Relaxed structures: CaSn2O3

The amount of N in CaSn2O3 was varied, by putting it in place of one O atom (site 2 of 2) in cells of 48 and 24 atoms. In each cell the atoms and the lattice relaxed.

CaSn2O3 (Pnma), relaxed in r2SCAN+D3(BJ):
{"group": "Pnma", "cell": {"a": 5.724, "b": 13.955, "c": 5.391}, "sites": [["Ca", "4c", 0.2278, 0.25, 0.0367], ["O", "4c", 0.1814, 0.75, 0.1196], ["O", "8d", 0.0065, 0.6429, 0.7196], ["Sn", "8d", 0.2329, 0.6031, 0.0029]]}

CaSn2O3 (Pnma), relaxed in HSE06+D3(BJ):
{"group": "Pnma", "cell": {"a": 5.689, "b": 13.619, "c": 5.318}, "sites": [["Ca", "4c", 0.2283, 0.25, 0.038], ["O", "4c", 0.1794, 0.75, 0.1193], ["O", "8d", 0.006, 0.64, 0.7174], ["Sn", "8d", 0.2308, 0.5995, 0.005]]}

N substituting for O (site 2 of 2) in CaSn2O3 (Pnma), 4.17% N, spin-polarized, relaxed in r2SCAN+D3(BJ):
48
Lattice="-5.7381 0.0477 -5.3959 5.7555 0.05 -5.4146 -0.0024 -13.9217 0.1233" pbc="T T T"
O -0.026 -11.838 -9.191
O -0.026 -8.852 -9.156
O -1.866 -3.423 -8.788
Ca -1.552 -10.362 -8.179
Sn -1.532 -5.41 -8.08
Sn -1.526 -1.395 -8.106
Sn 1.543 -12.415 -8.002
Sn 1.555 -8.326 -7.961
Ca 1.625 -3.427 -7.927
O 1.84 -10.376 -7.341
N 0.081 -4.952 -6.933
O 0.041 -1.983 -6.936
O -2.87 -4.884 -6.589
O 2.979 -4.904 -6.567
O -2.823 -1.939 -6.585
O 2.923 -1.914 -6.588
O -1.037 -10.417 -5.931
O 4.712 -10.373 -5.941
Ca -1.316 -3.444 -5.565
Ca 4.462 -3.407 -5.615
Sn -4.409 -5.471 -5.38
Sn 1.386 -5.473 -5.388
Sn -4.387 -1.374 -5.381
Sn 1.331 -1.388 -5.409
Sn -1.337 -12.454 -5.301
Sn 4.408 -12.423 -5.324
Sn -1.347 -8.36 -5.292
Sn 4.405 -8.333 -5.28
Ca -4.437 -10.39 -5.085
Ca 1.307 -10.402 -5.094
O 1.031 -3.405 -4.761
O -4.695 -3.408 -4.747
O -2.908 -11.893 -4.104
O 2.841 -11.893 -4.111
O -2.908 -8.922 -4.082
O 2.841 -8.921 -4.093
O -0.033 -11.899 -3.774
O -0.034 -8.918 -3.773
O -1.806 -3.46 -3.326
Ca -1.559 -10.414 -2.779
Sn -1.523 -5.516 -2.694
Sn -1.531 -1.402 -2.698
Sn 1.541 -12.457 -2.586
Sn 1.535 -8.364 -2.573
Ca 1.542 -3.465 -2.516
O 1.831 -10.414 -1.939
O 0.044 -4.955 -1.51
O 0.044 -1.958 -1.512

N substituting for O (site 2 of 2) in CaSn2O3 (Pnma), 4.17% N, spin-polarized, relaxed in rVV10:
48
Lattice="-5.843 0.0298 -5.4825 5.8592 0.0375 -5.4998 -0.0091 -14.0885 0.0846" pbc="T T T"
O -0.045 -12.001 -9.358
O -0.047 -8.994 -9.327
O -1.944 -3.476 -8.969
Ca -1.598 -10.513 -8.361
Sn 1.566 -12.59 -8.154
Sn -1.557 -5.51 -8.225
Sn -1.552 -1.429 -8.243
Sn 1.572 -8.44 -8.122
Ca 1.668 -3.486 -8.051
O 1.92 -10.524 -7.448
N 0.092 -5.017 -7.067
O 0.052 -2.049 -7.06
O -2.908 -4.958 -6.675
O 3.037 -4.977 -6.659
O -2.863 -1.985 -6.672
O 2.986 -1.963 -6.676
O -1.008 -10.551 -6.115
O 4.843 -10.511 -6.124
Ca -1.341 -3.506 -5.662
Ca 4.549 -3.471 -5.713
Sn 4.483 -12.591 -5.454
Sn -4.491 -5.566 -5.458
Sn 1.395 -5.56 -5.471
Sn -4.473 -1.403 -5.46
Sn 1.353 -1.421 -5.485
Sn -1.366 -12.619 -5.434
Sn -1.376 -8.465 -5.427
Sn 4.478 -8.438 -5.416
Ca -4.533 -10.529 -5.196
Ca 1.316 -10.539 -5.202
O -4.832 -3.47 -4.782
O 0.998 -3.459 -4.782
O -2.978 -12.041 -4.224
O 2.874 -12.042 -4.231
O -2.98 -9.046 -4.205
O 2.873 -9.047 -4.217
O -0.052 -12.045 -3.855
O -0.052 -9.041 -3.856
O -1.895 -3.508 -3.427
Ca -1.604 -10.546 -2.873
Sn -1.558 -1.418 -2.753
Sn 1.562 -12.62 -2.652
Sn -1.553 -5.602 -2.746
Sn 1.558 -8.464 -2.646
Ca 1.583 -3.514 -2.54
O 1.912 -10.548 -1.961
O 0.054 -5.015 -1.553
O 0.054 -1.996 -1.554

N substituting for O (site 2 of 2) in CaSn2O3 (Pnma), 4.17% N, spin-polarized, relaxed in HSE06+D3(BJ):
48
Lattice="-5.7035 0.0457 -5.3238 5.7196 0.0468 -5.3411 -0.0012 -13.5795 0.118" pbc="T T T"
O -0.021 -11.589 -9.059
O -0.02 -8.595 -9.028
O -1.875 -3.34 -8.671
Ca -1.536 -10.108 -8.078
Sn -1.547 -5.329 -7.993
Sn -1.53 -1.309 -8.006
Sn 1.546 -12.157 -7.884
Sn 1.556 -8.069 -7.851
Ca 1.615 -3.344 -7.816
O 1.84 -10.117 -7.246
N 0.082 -4.886 -6.861
O 0.034 -1.908 -6.855
O -2.854 -4.806 -6.491
O 2.955 -4.825 -6.463
O -2.811 -1.853 -6.484
O 2.898 -1.829 -6.486
O -1.016 -10.162 -5.851
O 4.699 -10.121 -5.864
Ca -1.319 -3.364 -5.495
Ca 4.432 -3.322 -5.546
Sn 4.396 -12.168 -5.265
Sn -4.395 -5.391 -5.299
Sn 1.368 -5.397 -5.297
Sn -4.374 -1.293 -5.298
Sn 1.303 -1.312 -5.326
Sn -1.314 -12.197 -5.24
Sn -1.323 -8.102 -5.233
Sn 4.394 -8.082 -5.227
Ca -4.402 -10.135 -5.014
Ca 1.304 -10.147 -5.02
O -4.68 -3.327 -4.687
O 1.001 -3.332 -4.701
O -2.884 -11.641 -4.06
O 2.83 -11.643 -4.07
O 2.832 -8.665 -4.056
O -2.885 -8.662 -4.041
O -0.027 -11.647 -3.712
O -0.026 -8.655 -3.712
O -1.813 -3.373 -3.278
Ca -1.544 -10.155 -2.752
Sn -1.528 -5.428 -2.667
Sn -1.537 -1.312 -2.669
Sn 1.547 -12.2 -2.542
Sn 1.546 -8.109 -2.534
Ca 1.527 -3.378 -2.476
O 1.836 -10.156 -1.917
O 0.04 -4.875 -1.503
O 0.038 -1.867 -1.503

N substituting for O (site 2 of 2) in CaSn2O3 (Pnma), 8.33% N, spin-polarized, relaxed in r2SCAN+D3(BJ):
24
Lattice="-0.0229 -0.117 5.4095 5.7714 0.0005 -0.0249 0.0003 13.8853 -0.2943" pbc="T T T"
Sn 4.405 5.532 0.036
Ca 1.299 3.47 0.201
O 1.024 10.466 0.327
O 2.843 1.964 1.162
O 2.842 4.92 1.224
O 5.726 1.961 1.477
O 5.728 4.945 1.541
O 3.892 10.329 1.704
Sn 4.212 8.338 2.413
Sn 4.208 12.367 2.385
Ca 4.197 3.422 2.508
Ca 1.571 10.317 2.558
Sn 1.535 1.367 2.671
Sn 1.544 5.448 2.76
O 1.824 3.396 3.364
N 0.056 8.78 3.568
O 0.017 11.786 3.564
O 2.915 8.871 3.916
O 2.91 11.814 3.903
O 4.703 3.372 4.758
Ca 4.444 10.307 4.9
Sn 1.355 8.26 5.108
Sn 1.322 12.352 5.091
Sn 4.391 1.323 5.356

N substituting for O (site 2 of 2) in CaSn2O3 (Pnma), 8.33% N, spin-polarized, relaxed in rVV10:
24
Lattice="-0.0178 -0.0619 5.5034 5.8768 0.0096 -0.0192 0.0224 14.0354 -0.1545" pbc="T T T"
Sn 4.488 5.599 -0.016
Ca 1.321 3.513 0.19
O 1.015 10.571 0.554
O 2.889 2.004 1.159
O 2.886 4.983 1.192
O 5.827 2.013 1.515
O 5.823 5.012 1.545
O 3.941 10.497 1.872
Ca 4.266 3.493 2.52
Sn 4.315 8.452 2.619
Sn 4.314 12.554 2.593
Sn 1.569 1.414 2.729
Sn 1.57 5.56 2.767
Ca 1.647 10.472 2.78
O 1.919 3.472 3.448
N 0.091 8.938 3.776
O 0.05 11.925 3.782
O 3.003 9.019 4.177
O 2.997 11.989 4.163
O 4.851 3.461 4.769
Ca 4.542 10.468 5.159
Sn 4.487 1.392 5.442
Sn 1.389 8.397 5.371
Sn 1.361 12.538 5.354

N substituting for O (site 2 of 2) in CaSn2O3 (Pnma), 8.33% N, spin-polarized, relaxed in HSE06+D3(BJ):
24
Lattice="-0.0212 -0.1141 5.3392 5.7354 0.0089 -0.0227 0.0204 13.5411 -0.2905" pbc="T T T"
Sn 4.381 5.453 0.015
Ca 1.291 3.386 0.199
O 1.026 10.2 0.322
O 2.828 1.881 1.132
O 2.825 4.843 1.194
O 5.691 1.882 1.465
O 5.691 4.874 1.521
O 3.877 10.077 1.691
Sn 4.203 8.1 2.378
Sn 4.192 12.125 2.357
Ca 4.17 3.347 2.463
Ca 1.584 10.065 2.537
Sn 1.535 1.287 2.641
Sn 1.537 5.366 2.724
O 1.818 3.321 3.313
N 0.089 8.512 3.515
O 0.035 11.53 3.513
O 2.924 8.613 3.882
O 2.911 11.565 3.873
O 4.681 3.294 4.692
Ca 4.437 10.06 4.84
Sn 1.321 12.092 5.043
Sn 1.371 7.996 5.068
Sn 4.376 1.249 5.272
